Triclinic Zn2Sn2Bi2PAs from first principles

This crystal was built from Zn2Sn2P3As (C2) by replacing 66.7% of the P by Bi in an ordered pattern.

How was it computed?
Structure relaxed by PBEsol in our DFT code. Relaxed separately: the hybrid HISS (our DFT code), the machine-learned potential PET-MAD-S 1.6 and r2SCAN (our DFT code).

Computing times, on virtual CPUs of a shared AMD EPYC server
Method | k-points | One run
PBEsol (our DFT code) | 7×7×7 | 4.7 min on 1 CPU
r2SCAN (our DFT code) | 7×7×7 | 2.1 min on 2 CPUs
HISS (our DFT code) | 7×7×7 | 1.9 min on 12 CPUs
HSE06 (VASP) | 6×6×6 | not given
PET-MAD-S 1.6 | n/a | under 1 s on 1 CPU
One run is the wall time to compute the 8-atom cell from scratch, at fixed geometry with those k-points, plus any analysis of its bands, orbitals and charges, which differs between methods. HSE06 (VASP) takes its exact exchange from every second k-point along each axis.

Spin-orbit coupling is left out of the properties listed below, though the crystal holds Bi. The formation energy's elemental references include orthorhombic P. HISS is a doubly range-separated hybrid on PBE, with exact exchange only at middle range.

Where are the atoms?
The crystal is triclinic (P1). Its primitive cell in extended XYZ format, in Å:
8
Lattice="6.7904 -3.0319 -0.0454 6.8059 3.0668 -0.0283 -2.736 0.0085 5.4715" pbc="T T T"
Bi 5.394 1.84 2.76
Bi 9.609 1.543 1.125
P 8.093 -1.492 4.137
Zn -0.644 0.414 4.843
Zn 11.675 -0.071 0.304
As 6.774 -1.623 0.013
Sn 7.425 -0.1 2.089
Sn 3.283 0.031 3.549

What does the calculation predict?
Property | PBEsol | HISS | PET-MAD-S 1.6 | r2SCAN
Band gap (eV) | 0.00 | 0.31 | n/a | n/a
Formation energy (eV/atom) | −0.009 | n/a | −0.080 | −0.083
Volume per atom (Å³) | 28.28 | 28.31 | 28.75 | 28.74
Bulk modulus (GPa) | n/a | n/a | 48 | 51
Harmonic-mean electron mass (m_e) | n/a | 0.029 | n/a | n/a
Shear modulus (GPa) | n/a | n/a | 26 | 28

It has no band gap in PBEsol.

What is known of its stability?
At 0 K, PBEsol finds no imaginary vibration at the zone centre. Its PBEsol energy of mixing from Zn2Sn2P3As and Zn2Sn2Bi3As in the C2 structure is +11 meV/atom.